Relaxed structures: MnGe

A uniaxial stress strained MnGe along [001]. Positive strain is tensile. The atoms and the rest of the lattice relaxed, so that the only stress is the imposed one.

MnGe (P213), -3% uniaxial strain along [001], spin-polarized, relaxed in PBEsol:
{"group": "P2_12_12_1", "cell": {"a": 4.54, "b": 4.712, "c": 4.714}, "sites": [["Ge", "4a", 0.1568, 0.843, 0.344], ["Mn", "4a", 0.1393, 0.6396, 0.8658]]}

MnGe (P213), -1.5% uniaxial strain along [001], spin-polarized, relaxed in PBEsol:
{"group": "P2_12_12_1", "cell": {"a": 4.61, "b": 4.696, "c": 4.697}, "sites": [["Ge", "4a", 0.1567, 0.8431, 0.3435], ["Mn", "4a", 0.1383, 0.6386, 0.8641]]}

MnGe (P213), +1.5% uniaxial strain along [001], spin-polarized, relaxed in PBEsol:
{"group": "P2_12_12_1", "cell": {"a": 4.664, "b": 4.665, "c": 4.751}, "sites": [["Ge", "4a", 0.1566, 0.8431, 0.343], ["Mn", "4a", 0.1363, 0.6388, 0.8635]]}

MnGe (P213), +3% uniaxial strain along [001], spin-polarized, relaxed in PBEsol:
{"group": "P2_12_12_1", "cell": {"a": 4.648, "b": 4.652, "c": 4.821}, "sites": [["Ge", "4a", 0.1564, 0.8432, 0.3426], ["Mn", "4a", 0.1352, 0.6399, 0.8644]]}

MnGe (P213), +3% uniaxial strain along [001], other dimensions held, spin-polarized, relaxed in PBEsol:
{"group": "P2_12_12_1", "cell": {"a": 4.68, "b": 4.68, "c": 4.821}, "sites": [["Ge", "4a", 0.1567, 0.8432, 0.3425], ["Mn", "4a", 0.135, 0.639, 0.8644]]}
